Relaxed structures: Cr2PtCu

In Cr2PtCu, every Pt atom was replaced by Ni, Rh, Pd or Ag. Each began in the structure of Cr2PtCu, and the atoms and the lattice relaxed within its symmetry.

Cr2PtCu (P4/mmm), spin-polarized, unstable to distortion according to a learned potential, relaxed in r2SCAN:
{"group": "P4/mmm", "cell": {"a": 3.736, "c": 3.931}, "sites": [["Cr", "2e", 0, 0.5, 0.5], ["Cu", "1c", 0.5, 0.5, 0], ["Pt", "1a", 0, 0, 0]]}

Cr2PtCu (P4/mmm), spin-polarized, unstable to distortion according to a learned potential, relaxed in HSE12:
{"group": "P4/mmm", "cell": {"a": 3.818, "c": 4.013}, "sites": [["Cr", "2e", 0, 0.5, 0.5], ["Cu", "1c", 0.5, 0.5, 0], ["Pt", "1a", 0, 0, 0]]}

Cr2NiCu (P4/mmm), spin-polarized, relaxed in r2SCAN:
{"group": "P4/mmm", "cell": {"a": 3.556, "c": 3.811}, "sites": [["Cr", "2e", 0, 0.5, 0.5], ["Cu", "1c", 0.5, 0.5, 0], ["Ni", "1a", 0, 0, 0]]}

Cr2NiCu (P4/mmm), spin-polarized, relaxed in HSE12 (doubtful: it relaxed to a cell whose proportions differ from the given one's by over 8%):
{"group": "P4/mmm", "cell": {"a": 3.805, "c": 3.728}, "sites": [["Cr", "2e", 0, 0.5, 0.5], ["Cu", "1c", 0.5, 0.5, 0], ["Ni", "1a", 0, 0, 0]]}

Cr2RhCu (P4/mmm), spin-polarized, relaxed in r2SCAN:
{"group": "P4/mmm", "cell": {"a": 3.759, "c": 3.766}, "sites": [["Cr", "2e", 0, 0.5, 0.5], ["Cu", "1c", 0.5, 0.5, 0], ["Rh", "1a", 0, 0, 0]]}

Cr2RhCu (P4/mmm), spin-polarized, relaxed in HSE12:
{"group": "P4/mmm", "cell": {"a": 3.839, "c": 3.848}, "sites": [["Cr", "2e", 0, 0.5, 0.5], ["Cu", "1c", 0.5, 0.5, 0], ["Rh", "1a", 0, 0, 0]]}

Cr2PdCu (P4/mmm), spin-polarized, unstable to distortion according to a learned potential, relaxed in r2SCAN:
{"group": "P4/mmm", "cell": {"a": 3.763, "c": 3.929}, "sites": [["Cr", "2e", 0, 0.5, 0.5], ["Cu", "1c", 0.5, 0.5, 0], ["Pd", "1a", 0, 0, 0]]}

Cr2PdCu (P4/mmm), spin-polarized, unstable to distortion according to a learned potential, relaxed in HSE12 (doubtful: it relaxed to a cell whose proportions differ from the given one's by over 8%):
{"group": "P4/mmm", "cell": {"a": 3.884, "c": 3.958}, "sites": [["Cr", "2e", 0, 0.5, 0.5], ["Cu", "1c", 0.5, 0.5, 0], ["Pd", "1a", 0, 0, 0]]}

Cr2AgCu (P4/mmm), spin-polarized, unstable to distortion according to a learned potential, relaxed in r2SCAN:
{"group": "P4/mmm", "cell": {"a": 3.741, "c": 4.168}, "sites": [["Ag", "1a", 0, 0, 0], ["Cr", "2e", 0, 0.5, 0.5], ["Cu", "1c", 0.5, 0.5, 0]]}

Cr2AgCu (P4/mmm), spin-polarized, unstable to distortion according to a learned potential, relaxed in HSE12 (doubtful: it relaxed to a cell whose proportions differ from the given one's by over 8%):
{"group": "P4/mmm", "cell": {"a": 3.883, "c": 4.19}, "sites": [["Ag", "1a", 0, 0, 0], ["Cr", "2e", 0, 0.5, 0.5], ["Cu", "1c", 0.5, 0.5, 0]]}

Cr2NiCu (P4/mmm), held on the lattice of Cr2PtCu, spin-polarized, relaxed in PBEsol:
{"group": "P4/mmm", "cell": {"a": 3.603, "c": 3.898}, "sites": [["Cr", "2e", 0, 0.5, 0.5], ["Cu", "1c", 0.5, 0.5, 0], ["Ni", "1a", 0, 0, 0]]}

Cr2NiCu (P4/mmm), held on the lattice of Cr2PtCu, spin-polarized, relaxed in HSE12:
{"group": "P4/mmm", "cell": {"a": 3.796, "c": 4.044}, "sites": [["Cr", "2e", 0, 0.5, 0.5], ["Cu", "1c", 0.5, 0.5, 0], ["Ni", "1a", 0, 0, 0]]}
